Relaxed structures: Co2Cu3

In Co2Cu3, every Cu atom was replaced by Fe, Ag or Au. Each began in the structure of Co2Cu3, and the atoms and the lattice relaxed within its symmetry.

Co2Fe3 (R-3m), spin-polarized, unstable to distortion according to a learned potential, relaxed in PBE:
{"group": "R-3m", "cell": {"a": 2.558, "c": 30.468}, "sites": [["Co", "6c", 0, 0, 0.3997], ["Fe", "3a", 0, 0, 0], ["Fe", "6c", 0, 0, 0.2009]]}

Co2Au3 (R-3m), held on the lattice of Co2Cu3, spin-polarized, relaxed in PBE:
{"group": "R-3m", "cell": {"a": 2.511, "c": 31.717}, "sites": [["Au", "3a", 0, 0, 0], ["Au", "6c", 0, 0, 0.2041], ["Co", "6c", 0, 0, 0.3978]]}
